Relaxed structures: LaMnTiGe2

Films of LaMnTiGe2 with (100) faces were cut to different thicknesses. Each has the bulk's composition, and bare surfaces. The in-plane lattice was held at the bulk's, and all atoms relaxed.

The (100) surface of LaMnTiGe2 (I-4m2), 4.1 Å film, spin-polarized, relaxed in PBEsol (GPAW) (doubtful):
10
Lattice="4.0662 0 0 0 11.346 0 0 0 15.0364" pbc="T T F"
Ti 0 2.698 5.885
Ge 2.033 0.995 6.066
La 2.033 6.144 6.802
Ge 2.033 9.808 6.942
Mn 2.033 3.047 7.401
Mn 0 8.72 7.635
Ge 0 4.135 8.095
La 0 0.471 8.234
Ge 0 6.668 8.97
Ti 2.033 8.371 9.151

The (100) surface of LaMnTiGe2 (I-4m2), 8.1 Å film, spin-polarized, relaxed in PBEsol (GPAW) (doubtful):
20
Lattice="4.0662 0 0 0 11.346 0 0 0 19.1092" pbc="T T F"
Ge 2.033 1.301 6.411
Ge 2.033 9.906 6.442
La 2.033 5.707 6.613
Ti 0 2.776 6.671
Mn 0 8.6 6.806
La 0 11.344 8.411
Mn 2.033 2.878 8.512
Ge 0 4.443 8.546
Ge 0 6.952 8.636
Ti 2.033 8.495 8.651
Ge 2.033 1.279 10.473
Ti 0 2.822 10.458
Mn 0 8.551 10.597
Ge 2.033 10.116 10.563
La 2.033 5.671 10.698
Mn 2.033 2.927 12.303
Ti 2.033 8.449 12.438
La 0 0.034 12.496
Ge 0 4.233 12.667
Ge 0 6.974 12.698
